Relaxed structures: ZrTaCo4

In ZrTaCo4, a fraction x of the Co atoms was replaced by Ni. Every composition used one cell of 6 atoms with 4 of these sites, and the atoms and the lattice relaxed.

ZrTaCo4 (F-43m), spin-polarized, relaxed in PBEsol (VASP):
{"group": "F-43m", "cell": {"a": 6.722}, "sites": [["Co", "16e", 0.1248, 0.1248, 0.6248], ["Ta", "4c", 0.25, 0.25, 0.25], ["Zr", "4a", 0, 0, 0]]}

ZrTaCo4 (F-43m), spin-polarized, relaxed in BEEF-vdW (VASP):
{"group": "F-43m", "cell": {"a": 6.832}, "sites": [["Co", "16e", 0.1247, 0.1247, 0.6247], ["Ta", "4c", 0.25, 0.25, 0.25], ["Zr", "4a", 0, 0, 0]]}

ZrTaCo3Ni (R3m), spin-polarized, relaxed in BEEF-vdW (VASP):
{"group": "R3m", "cell": {"a": 4.85, "c": 11.795}, "sites": [["Co", "9b", 0.1671, 0.3342, 0.2078], ["Ni", "3a", 0, 0, 0.3748], ["Ta", "3a", 0, 0, 0.7516], ["Zr", "3a", 0, 0, 0.0003]]}

ZrTaCo3Ni (R3m), spin-polarized, relaxed in r2SCAN (VASP) (doubtful):
{"group": "R3m", "cell": {"a": 4.757, "c": 12.3}, "sites": [["Co", "9b", 0.0002, 0.5001, 0.1271], ["Ni", "3a", 0, 0, 0.6263], ["Ta", "3a", 0, 0, 0.2398], ["Zr", "3a", 0, 0, 0.0027]]}

ZrTaCo2Ni2 (Imm2), relaxed in BEEF-vdW (VASP):
{"group": "Imm2", "cell": {"a": 4.811, "b": 4.881, "c": 6.865}, "sites": [["Co", "4d", 0, 0.2492, 0.6236], ["Ni", "4c", 0.2495, 0, 0.3745], ["Ta", "2b", 0, 0.5, 0.2537], ["Zr", "2a", 0, 0, 0.0003]]}

ZrTaCo2Ni2 (Imm2), relaxed in r2SCAN (VASP):
{"group": "Imm2", "cell": {"a": 4.752, "b": 4.831, "c": 6.795}, "sites": [["Co", "4d", 0, 0.249, 0.6234], ["Ni", "4c", 0.2495, 0, 0.3743], ["Ta", "2b", 0, 0.5, 0.2543], ["Zr", "2a", 0, 0, 0.0004]]}

ZrTaCoNi3 (R3m), relaxed in BEEF-vdW (VASP):
{"group": "R3m", "cell": {"a": 4.849, "c": 11.982}, "sites": [["Co", "3a", 0, 0, 0.3764], ["Ni", "9b", 0.167, 0.3341, 0.209], ["Ta", "3a", 0, 0, 0.7471], ["Zr", "3a", 0, 0, 0.9996]]}

ZrTaNi4 (F-43m), relaxed in BEEF-vdW (VASP):
{"group": "F-43m", "cell": {"a": 6.897}, "sites": [["Ni", "16e", 0.1246, 0.1246, 0.6246], ["Ta", "4c", 0.25, 0.25, 0.25], ["Zr", "4a", 0, 0, 0]]}

ZrTaNi4 (F-43m), relaxed in r2SCAN (VASP):
{"group": "F-43m", "cell": {"a": 6.817}, "sites": [["Ni", "16e", 0.1246, 0.1246, 0.6246], ["Ta", "4c", 0.25, 0.25, 0.25], ["Zr", "4a", 0, 0, 0]]}
